Relaxed structures: CdZnS2

The crystal structure of CdZnS2 was changed from R3m to P-4m2 or P3m1. The composition was held, and the atoms and the lattice relaxed within each structure's symmetry.

CdZnS2 (R3m), relaxed in PBEsol+D3(BJ) (SIESTA):
{"group": "R3m", "cell": {"a": 3.918, "c": 19.458}, "sites": [["Cd", "3a", 0, 0, 0.5022], ["S", "3a", 0, 0, 0.1181], ["S", "3a", 0, 0, 0.6303], ["Zn", "3a", 0, 0, 0.9994]]}

CdZnS2 (P-4m2), relaxed in PBEsol+D3(BJ) (SIESTA):
{"group": "P-4m2", "cell": {"a": 3.909, "c": 5.641}, "sites": [["Cd", "1b", 0.5, 0.5, 0], ["S", "2g", 0, 0.5, 0.7258], ["Zn", "1d", 0, 0, 0.5]]}

CdZnS2 (P3m1), relaxed in PBEsol+D3(BJ) (SIESTA):
{"group": "P3m1", "cell": {"a": 3.916, "c": 6.495}, "sites": [["Cd", "1b", "1/3", "2/3", 0.5073], ["S", "1a", 0, 0, 0.3547], ["S", "1b", "1/3", "2/3", 0.8914], ["Zn", "1a", 0, 0, 0.9986]]}
